Crystal record: Gd3Ir6In5 (Immm)

The starting structure is that of Dy3Co6Sn5 (Immm), with Dy replaced by Gd, Sn replaced by In, and Co replaced by Ir.

Method
VASP relaxed the atoms and the lattice in PBE+U, with PBE PAW potentials (In_d, Gd, Ir), a 520 eV cutoff, Gaussian smearing of 0.1 eV, U = 6 eV on Gd f and 6×6×6 k-points along the computed cell's own vectors. The spins are collinear and spin–orbit coupling is left out, so no moment has an orbital part. An atom's moment is the part within a sphere round it, so the atoms' moments needn't add up to the cell's. In a test, a search of spin orders like the one below ended with antiparallel spins for three in four known antiferromagnets, and with parallel ones for seven in eight ferromagnets.

Computing times, on virtual CPUs of a shared Intel Xeon server
Method | k-points | Work | Runs | Total CPU time
PBE+U (VASP) | 6×6×6 | 1 cell of 14 atoms, relaxed | 7 | 33 h
A total includes any relaxation, mostly from another method's geometry, and further runs for band edges, spin states, other properties or references, whose cells and meshes can differ.

The PBE+U formation energy is against the pure elements, each relaxed by the same method, and has no fitted corrections. In a test on known compounds, such values lay typically 0.05 eV per atom from measured enthalpies, and over 0.18 in one case of ten. It doesn't show whether the crystal is stable against other compounds.

Results
Property | Method and value
Net spin moment of the 14-atom cell | PBE+U gives 21.66 μB
Formation energy | PBE+U gives −0.421 eV/atom
Volume | PBE+U gives 20.91 Å³ per atom

In PBE+U the state given has parallel spins, and no gap or one of under 0.1 eV. Its spins started with sizes of 7 μB on Gd. The crystal was first relaxed from a start with parallel spins, and two other patterns of signs were then tried at that geometry. The first state is the one given. The nearest other had antiparallel spins that cancel, and lay 4 meV per atom of Gd above it. So small a difference leaves the true order open. The relaxation kept the symmetry of the atoms and their starting spins. Any distortions of under 0.02 Å were then averaged out.

Structure
The crystal is orthorhombic (Immm). Its 14-atom cell in JSON:
{"lattice_angstrom": [[4.6172, 0.0, 0.0], [-2.3086, 4.8021, 6.6014], [2.3086, -4.8021, 6.6014]], "species": ["In", "In", "In", "In", "In", "Gd", "Gd", "Gd", "Ir", "Ir", "Ir", "Ir", "Ir", "Ir"], "fractional": [[0.6551, 0.9664, 0.6562], [0.6551, 0.3438, 0.0336], [0.3449, 0.6562, 0.9664], [0.5, 0.5, 0.5], [0.3449, 0.0336, 0.3438], [0.0, 0.3279, 0.3279], [0.0, 0.6721, 0.6721], [0.0, 0.0, 0.0], [0.2649, 0.3727, 0.8429], [0.7351, 0.6273, 0.1571], [0.7351, 0.8429, 0.3727], [0.2112, 0.7112, 0.2888], [0.7888, 0.2888, 0.7112], [0.2649, 0.1571, 0.6273]]}

Spin moments in μB, in the same order of atoms:
PBE+U: 0.00 0.00 0.00 0.02 0.00 6.92 6.92 6.92 −0.02 −0.02 −0.02 −0.03 −0.03 −0.02